Hexagonal CuAl2Si from first principles

This crystal was derived from MnAl2Si (P63/mmc) by replacing Mn by Cu.

How was it computed?
The geometry is from r2SCAN (our DFT code, 500 eV cutoff) under symmetry constraints. Values from the hybrid HSE06 (our DFT code) and PBEsol (our DFT code) follow a separate relaxation.

Computing times, on virtual CPUs of a shared AMD EPYC server
Method | k-points | One run
r2SCAN (our DFT code) | 11×11×5 | 33 s on 1 CPU
r2SCAN (VASP) | 11×11×5 | not given
PBEsol (our DFT code) | 11×11×5 | 16 s on 1 CPU
rMS-RPBEl (VASP) | 11×11×5 | not given
r2SCAN (our DFT code, second run) | 11×11×5 | 23 s on 1 CPU
HSE06 (our DFT code) | 9×9×4 | 35 s on 4 CPUs
One run is the wall time to compute the 8-atom cell from scratch, at fixed geometry with those k-points, plus any analysis of its bands, orbitals and charges, which differs between methods.

A machine-learned potential finds that this structure, once disturbed, distorts and gains at least 139 meV per atom. HSE06 tends to make a metal's bands too wide and its moments too large, so a GGA is often nearer to measurement. The density of states is a broadened average over interpolated bands, and can be 20% or more from the value at the Fermi level itself.

Where are the atoms?
The crystal is hexagonal (P63/mmc). Its primitive cell in JSON:
{"lattice_angstrom": [[4.1851, 0.0, 0.0], [-2.0925, 3.6244, 0.0], [0.0, 0.0, 8.0274]], "species": ["Al", "Al", "Al", "Al", "Si", "Si", "Cu", "Cu"], "fractional": [[0.3333, 0.6667, 0.5806], [0.6667, 0.3333, 0.4194], [0.6667, 0.3333, 0.0806], [0.3333, 0.6667, 0.9194], [0.0, 0.0, 0.25], [0.0, 0.0, 0.75], [0.3333, 0.6667, 0.25], [0.6667, 0.3333, 0.75]]}

What is known of its stability?
At 0 K, r2SCAN finds it unstable, with imaginary vibration at the zone centre (down to 92i cm⁻¹). In r2SCAN it is unstable against its elements.

What does the calculation predict?
Method | Formation energy (eV/atom) | Volume per atom (Å³) | Bulk modulus (GPa) | Density of states at E_F (states/eV per atom)
r2SCAN | 0.219 | 15.22 | n/a | 0.41
HSE06 | 0.220 | 15.62 | n/a | 0.33
PBEsol | 0.134 | 15.17 | 94 | 0.40

It has no band gap in r2SCAN. It has none in HSE06 either. The machine-learned potential SevenNet-l3i5 disagrees on the bulk modulus, giving 67 GPa.